Hexagonal TiBiSe2 from first principles

The starting structure is a calculated one from the Alexandria database (agm003150424).

How was it computed?
Structure relaxed by r2SCAN in our DFT code. Relaxed separately: the hybrid HSE06 (our DFT code) and PBEsol (our DFT code).

Computing times, on virtual CPUs of a shared AMD EPYC server
Method | k-points | One run
r2SCAN (our DFT code) | 11×11×4 | 58 s on 1 CPU
r2SCAN (VASP) | 11×11×4 | not given
PBEsol (our DFT code) | 11×11×4 | 39 s on 1 CPU
rSCAN (VASP) | 11×11×4 | not given
TM (VASP) | 11×11×4 | not given
HSE06 (our DFT code) | 9×9×3 | 56 s on 4 CPUs
PBEsol+DMFT (w2dynamics) | 14×14×6 | not given
One run is the wall time to compute the 4-atom cell from scratch, at fixed geometry with those k-points, plus any analysis of its bands, orbitals and charges, which differs between methods. DMFT's k-points and times are for primitive cells, which can have fewer atoms, and one run covers its bands and all the iterations of its loop.

r2SCAN tends to overstate a metal's moments. HSE06 tends to make a metal's bands too wide and its moments too large, so a GGA is often nearer to measurement. Bulk TiBiSe2 was computed with parallel spins. At its relaxed geometry under PBEsol, the lower of two antiparallel starts ends within 15 meV per magnetic atom, so the true order is left open. That test may not hold for r2SCAN, which finds much larger moments.

Where are the atoms?
data_TiBiSe2
_symmetry_space_group_name_H-M 'P-6m2'
_symmetry_Int_Tables_number 187
_cell_length_a 3.557
_cell_length_b 3.557
_cell_length_c 9.002
_cell_angle_alpha 90
_cell_angle_beta 90
_cell_angle_gamma 120
loop_
_atom_site_label
_atom_site_fract_x
_atom_site_fract_y
_atom_site_fract_z
Ti1 0 0 0.5
Se1 0.6667 0.3333 0.3268
Bi1 0.6667 0.3333 0

What does the calculation predict?
Property | Method and value
Formation energy (eV/atom) | r2SCAN gives −0.892, HSE06 gives −0.888, PBEsol gives −0.816
Spin moment per atom (μB) | r2SCAN gives 0.21, HSE06 gives 0.23, PBEsol gives 0.09
Volume per atom (Å³) | r2SCAN gives 24.66, HSE06 gives 24.37, PBEsol gives 23.51
Bulk modulus (GPa) | HSE06 gives 60, PBEsol gives 64

It has no band gap in r2SCAN, and the states at the Fermi level are mainly Bi p and Ti d. It has none in HSE06 either. Dynamical mean-field theory (PBEsol+DMFT in w2dynamics; U = 3.7 eV and J = 0.57 eV on Ti d; a static U of 3 eV on Se p) describes the paramagnet at 600 K. Such results depend on U and J, and some true Mott insulators stay metals. The paramagnet is a Fermi liquid. It has a mass enhancement of 1.4 and no large unscreened d moment.

What is known of its stability?
At 0 K, r2SCAN finds no imaginary vibration at the zone centre, though the machine-learned potential PET-OMat-S finds it unstable, with imaginary vibration in a supercell of 64 atoms (down to 33i cm⁻¹).